Relaxed structures: SiC

Biaxial strain was applied to SiC in the (110) plane. Positive strain is tensile. The atoms and the rest of the lattice relaxed, so that the only stress is the imposed one.

SiC (F-43m), relaxed in AM05 (VASP):
{"group": "F-43m", "cell": {"a": 4.356}, "sites": [["C", "4c", 0.25, 0.25, 0.25], ["Si", "4a", 0, 0, 0]]}

SiC (F-43m), relaxed in PBEsol+D3 (SIESTA):
{"group": "F-43m", "cell": {"a": 4.368}, "sites": [["C", "4d", 0.25, 0.25, 0.75], ["Si", "4a", 0, 0, 0]]}

SiC (F-43m), +0.5% biaxial strain in the (110) plane, relaxed in r2SCAN (our DFT code):
{"group": "Imm2", "cell": {"a": 3.076, "b": 3.096, "c": 4.378}, "sites": [["C", "2b", 0, 0.5, 0.7503], ["Si", "2a", 0, 0, 0.9997]]}

SiC (F-43m), +0.5% biaxial strain in the (110) plane, relaxed in PBEsol (our DFT code):
{"group": "Imm2", "cell": {"a": 3.076, "b": 3.096, "c": 4.379}, "sites": [["C", "2b", 0, 0.5, 0.7503], ["Si", "2a", 0, 0, 0.9997]]}

SiC (F-43m), +0.5% biaxial strain in the (110) plane, relaxed in AM05 (VASP):
{"group": "Imm2", "cell": {"a": 3.075, "b": 3.095, "c": 4.378}, "sites": [["C", "2b", 0, 0.5, 0.7503], ["Si", "2a", 0, 0, 0.9997]]}

SiC (F-43m), +0.5% biaxial strain in the (110) plane, relaxed in PBEsol+D3 (SIESTA):
{"group": "Imm2", "cell": {"a": 3.084, "b": 3.104, "c": 4.39}, "sites": [["C", "2b", 0, 0.5, 0.7503], ["Si", "2a", 0, 0, 0.9997]]}

SiC (F-43m), +1% biaxial strain in the (110) plane, relaxed in r2SCAN (our DFT code):
{"group": "Imm2", "cell": {"a": 3.072, "b": 3.111, "c": 4.4}, "sites": [["C", "2b", 0, 0.5, 0.7505], ["Si", "2a", 0, 0, 0.9995]]}

SiC (F-43m), +1% biaxial strain in the (110) plane, relaxed in AM05 (VASP):
{"group": "Imm2", "cell": {"a": 3.071, "b": 3.111, "c": 4.399}, "sites": [["C", "2b", 0, 0.5, 0.2494], ["Si", "2a", 0, 0, 0.0006]]}

SiC (F-43m), +1% biaxial strain in the (110) plane, relaxed in PBEsol+D3 (SIESTA):
{"group": "Imm2", "cell": {"a": 3.079, "b": 3.119, "c": 4.412}, "sites": [["C", "2b", 0, 0.5, 0.7507], ["Si", "2a", 0, 0, 0.9993]]}

SiC (F-43m), +1.5% biaxial strain in the (110) plane, relaxed in r2SCAN (our DFT code):
{"group": "Imm2", "cell": {"a": 3.069, "b": 3.127, "c": 4.422}, "sites": [["C", "2b", 0, 0.5, 0.7507], ["Si", "2a", 0, 0, 0.9993]]}

SiC (F-43m), +1.5% biaxial strain in the (110) plane, relaxed in AM05 (VASP):
{"group": "Imm2", "cell": {"a": 3.067, "b": 3.126, "c": 4.421}, "sites": [["C", "2b", 0, 0.5, 0.7509], ["Si", "2a", 0, 0, 0.9991]]}

SiC (F-43m), +1.5% biaxial strain in the (110) plane, relaxed in PBEsol+D3 (SIESTA):
{"group": "Imm2", "cell": {"a": 3.075, "b": 3.135, "c": 4.433}, "sites": [["C", "2b", 0, 0.5, 0.7509], ["Si", "2a", 0, 0, 0.9991]]}

SiC (F-43m), +1.5% biaxial strain in the (110) plane, other dimensions held, relaxed in r2SCAN (our DFT code):
{"group": "Imm2", "cell": {"a": 3.08, "b": 3.127, "c": 4.422}, "sites": [["C", "2b", 0, 0.5, 0.7506], ["Si", "2a", 0, 0, 0.9994]]}

SiC (F-43m), +1.5% biaxial strain in the (110) plane, other dimensions held, relaxed in PBEsol (our DFT code):
{"group": "Imm2", "cell": {"a": 3.081, "b": 3.127, "c": 4.422}, "sites": [["C", "2b", 0, 0.5, 0.7507], ["Si", "2a", 0, 0, 0.9993]]}

SiC (F-43m), +1.5% biaxial strain in the (110) plane, other dimensions held, relaxed in AM05 (VASP):
{"group": "Imm2", "cell": {"a": 3.08, "b": 3.126, "c": 4.421}, "sites": [["C", "2b", 0, 0.5, 0.7507], ["Si", "2a", 0, 0, 0.9993]]}

SiC (F-43m), +1.5% biaxial strain in the (110) plane, other dimensions held, relaxed in PBEsol+D3 (SIESTA):
{"group": "Imm2", "cell": {"a": 3.089, "b": 3.135, "c": 4.433}, "sites": [["C", "2b", 0, 0.5, 0.7507], ["Si", "2a", 0, 0, 0.9993]]}
